Magnetic moments of K4MnNi3F12 (R-3m)

The starting structure is that of Cs4CdNi3F12 (R-3m), with Cd replaced by Mn, and Cs replaced by K.

VASP relaxed the atoms and the lattice in PBE+U, with PBE PAW potentials (F, K_sv, Mn_pv, Ni_pv), a 520 eV cutoff, Gaussian smearing of 0.05 eV, U = 3.9 eV on Mn d, U = 6.2 eV on Ni d and 5×5×5 k-points along the computed cell's own vectors. r2SCAN was run once at that geometry, with no U, from the same starting spins. The spins are collinear and spin–orbit coupling is left out, so no moment has an orbital part. An atom's moment is the part within a sphere round it, so the atoms' moments needn't add up to the cell's. In a test, such moments on V to Ni lay typically 0.2 to 0.4 μB from measured ordered moments. In a test, a search of spin orders like the one below ended with antiparallel spins for three in four known antiferromagnets, and with parallel ones for seven in eight ferromagnets.

Computing times, on virtual CPUs of a shared Intel Xeon server
Method | k-points | Work | Runs | Total CPU time
PBE+U (VASP) | 5×5×5 | 1 cell of 20 atoms, relaxed | 6 | 4.8 h
r2SCAN (VASP) | 5×5×5 | 1 cell of 20 atoms, fixed geometry | 1 | 3.3 h
A total includes any relaxation, mostly from another method's geometry, and further runs for band edges, spin states, other properties or references, whose cells and meshes can differ.

The PBE+U formation energy is against the pure elements, each relaxed by the same method but with no U on Mn or Ni. It includes the fitted corrections of Wang et al. (2021) that the Materials Project uses: −0.462 eV for each F, −1.668 eV for each Mn and −2.541 eV for each Ni. In a test on known compounds, such values lay typically 0.05 eV per atom from measured enthalpies, and over 0.18 in one case of ten. It doesn't show whether the crystal is stable against other compounds.

The crystal is trigonal (R-3m). Its 20-atom cell in extended XYZ format, in Å:
20
Lattice="-2.9459 5.1025 0 2.9459 5.1025 0 -2.9459 -1.7008 -9.8764" pbc="T T T"
F -2.946 3.263 -6.223
F -1.593 0.92 -6.223
F -2.946 0.023 -8.653
F 0 8.481 -1.223
F -4.399 2.54 -8.653
F 0 5.242 -3.654
F 1.453 5.965 -1.223
F -1.352 7.584 -3.654
F -1.593 2.482 -3.654
F -1.493 2.54 -8.653
F -1.453 5.965 -1.223
F -1.352 6.022 -6.223
K -2.946 5.103 -8.406
K -2.946 5.103 -3.845
K 0 3.402 -1.47
K 0 3.402 -6.031
Mn 0 0 0
Ni -2.946 1.701 -7.593
Ni 0 6.803 -2.283
Ni -2.946 1.701 -4.938

Spin moments in μB, in the same order of atoms:
PBE+U: 0.05 0.05 0.00 0.00 0.00 0.05 0.00 0.05 0.05 0.00 0.00 0.05 0.00 0.00 0.00 0.00 −4.65 1.82 1.82 1.82
r2SCAN: 0.08 0.08 0.01 0.01 0.01 0.08 0.01 0.08 0.08 0.01 0.01 0.08 0.00 0.00 0.00 0.00 −4.56 1.72 1.72 1.74

Property | Method and value
Net spin moment of the 20-atom cell | PBE+U gives 1.00 μB, r2SCAN gives 1.00 μB
Formation energy | PBE+U gives −2.744 eV/atom
Volume | PBE+U gives 14.85 Å³ per atom

In PBE+U the state given has antiparallel spins that don't cancel, and a gap at the computed k-points. Its spins started with sizes of 5 μB on Mn and 3 μB on Ni. The crystal was first relaxed from a start with parallel spins, and two other patterns of signs were then tried at that geometry. The lower lay 20 meV per atom of Mn or Ni below the first state, so it was relaxed in its turn and is the one given. The first had parallel spins, with a net moment of 11.00 μB for this cell. An order that wasn't tried may lie lower. The relaxation kept the symmetry of the atoms and their starting spins. Any distortions of under 0.02 Å were then averaged out.